Relaxed structures: Ag2CuSn

In Ag2CuSn at 8 GPa, every Cu atom was replaced by Pd or Au. Each began in the structure of Ag2CuSn, and the atoms and the lattice relaxed at 8 GPa within its symmetry.

Ag2CuSn (P3m1), at 8 GPa, relaxed in optB88-vdW (SIESTA):
{"group": "P3m1", "cell": {"a": 2.985, "c": 27.015}, "sites": [["Ag", "1a", 0, 0, 0.4936], ["Ag", "1a", 0, 0, 0.8253], ["Ag", "1c", "2/3", "1/3", 0.0963], ["Ag", "1c", "2/3", "1/3", 0.2454], ["Ag", "1c", "2/3", "1/3", 0.5778], ["Ag", "1c", "2/3", "1/3", 0.9095], ["Cu", "1a", 0, 0, 0.1709], ["Cu", "1c", "2/3", "1/3", 0.4191], ["Cu", "1c", "2/3", "1/3", 0.7508], ["Sn", "1a", 0, 0, 0.0025], ["Sn", "1a", 0, 0, 0.3386], ["Sn", "1a", 0, 0, 0.6703]]}

Ag2PdSn (P3m1), at 8 GPa, relaxed in r2SCAN (VASP):
{"group": "P3m1", "cell": {"a": 3.001, "c": 26.75}, "sites": [["Ag", "1a", 0, 0, 0.4978], ["Ag", "1a", 0, 0, 0.8281], ["Ag", "1c", "2/3", "1/3", 0.0902], ["Ag", "1c", "2/3", "1/3", 0.2504], ["Ag", "1c", "2/3", "1/3", 0.5804], ["Ag", "1c", "2/3", "1/3", 0.9107], ["Pd", "1a", 0, 0, 0.1704], ["Pd", "1c", "2/3", "1/3", 0.4162], ["Pd", "1c", "2/3", "1/3", 0.7464], ["Sn", "1a", 0, 0, 0.0008], ["Sn", "1a", 0, 0, 0.339], ["Sn", "1a", 0, 0, 0.6694]]}

Ag2PdSn (P3m1), at 8 GPa, relaxed in PBEsol (VASP):
{"group": "P3m1", "cell": {"a": 2.968, "c": 26.539}, "sites": [["Ag", "1a", 0, 0, 0.498], ["Ag", "1a", 0, 0, 0.8285], ["Ag", "1c", "2/3", "1/3", 0.0898], ["Ag", "1c", "2/3", "1/3", 0.2504], ["Ag", "1c", "2/3", "1/3", 0.5806], ["Ag", "1c", "2/3", "1/3", 0.9111], ["Pd", "1a", 0, 0, 0.1702], ["Pd", "1c", "2/3", "1/3", 0.4162], ["Pd", "1c", "2/3", "1/3", 0.7468], ["Sn", "1a", 0, 0, 0.0008], ["Sn", "1a", 0, 0, 0.3385], ["Sn", "1a", 0, 0, 0.6691]]}

Ag2PdSn (P3m1), at 8 GPa, relaxed in optB88-vdW (SIESTA):
{"group": "P3m1", "cell": {"a": 3.017, "c": 27.28}, "sites": [["Ag", "1a", 0, 0, 0.4977], ["Ag", "1a", 0, 0, 0.8282], ["Ag", "1c", "2/3", "1/3", 0.0908], ["Ag", "1c", "2/3", "1/3", 0.2493], ["Ag", "1c", "2/3", "1/3", 0.5797], ["Ag", "1c", "2/3", "1/3", 0.9102], ["Pd", "1a", 0, 0, 0.1702], ["Pd", "1c", "2/3", "1/3", 0.4171], ["Pd", "1c", "2/3", "1/3", 0.7476], ["Sn", "1a", 0, 0, 0.0007], ["Sn", "1a", 0, 0, 0.3389], ["Sn", "1a", 0, 0, 0.6695]]}

Ag2AuSn (P3m1), at 8 GPa, relaxed in r2SCAN (VASP):
{"group": "P3m1", "cell": {"a": 2.987, "c": 28.147}, "sites": [["Ag", "1a", 0, 0, 0.5004], ["Ag", "1a", 0, 0, 0.8343], ["Ag", "1c", "2/3", "1/3", 0.0861], ["Ag", "1c", "2/3", "1/3", 0.2457], ["Ag", "1c", "2/3", "1/3", 0.5793], ["Ag", "1c", "2/3", "1/3", 0.9131], ["Au", "1a", 0, 0, 0.166], ["Au", "1c", "2/3", "1/3", 0.4202], ["Au", "1c", "2/3", "1/3", 0.754], ["Sn", "1a", 0, 0, 0.3336], ["Sn", "1a", 0, 0, 0.6674], ["Sn", "1a", 0, 0, 0.9999]]}

Ag2AuSn (P3m1), at 8 GPa, relaxed in PBEsol (VASP):
{"group": "P3m1", "cell": {"a": 2.958, "c": 27.832}, "sites": [["Ag", "1a", 0, 0, 0.5006], ["Ag", "1a", 0, 0, 0.8344], ["Ag", "1c", "2/3", "1/3", 0.0858], ["Ag", "1c", "2/3", "1/3", 0.2459], ["Ag", "1c", "2/3", "1/3", 0.5796], ["Ag", "1c", "2/3", "1/3", 0.9134], ["Au", "1a", 0, 0, 0.1659], ["Au", "1c", "2/3", "1/3", 0.4202], ["Au", "1c", "2/3", "1/3", 0.754], ["Sn", "1a", 0, 0, 0.3332], ["Sn", "1a", 0, 0, 0.6672], ["Sn", "1a", 0, 0, 0.9998]]}

Ag2AuSn (P3m1), at 8 GPa, relaxed in optB88-vdW (SIESTA):
{"group": "P3m1", "cell": {"a": 3.015, "c": 28.535}, "sites": [["Ag", "1a", 0, 0, 0.5007], ["Ag", "1a", 0, 0, 0.8343], ["Ag", "1c", "2/3", "1/3", 0.0864], ["Ag", "1c", "2/3", "1/3", 0.2458], ["Ag", "1c", "2/3", "1/3", 0.5791], ["Ag", "1c", "2/3", "1/3", 0.9127], ["Au", "1a", 0, 0, 0.1661], ["Au", "1c", "2/3", "1/3", 0.4207], ["Au", "1c", "2/3", "1/3", 0.7542], ["Sn", "1a", 0, 0, 0.3334], ["Sn", "1a", 0, 0, 0.667], ["Sn", "1a", 0, 0, 0.9998]]}
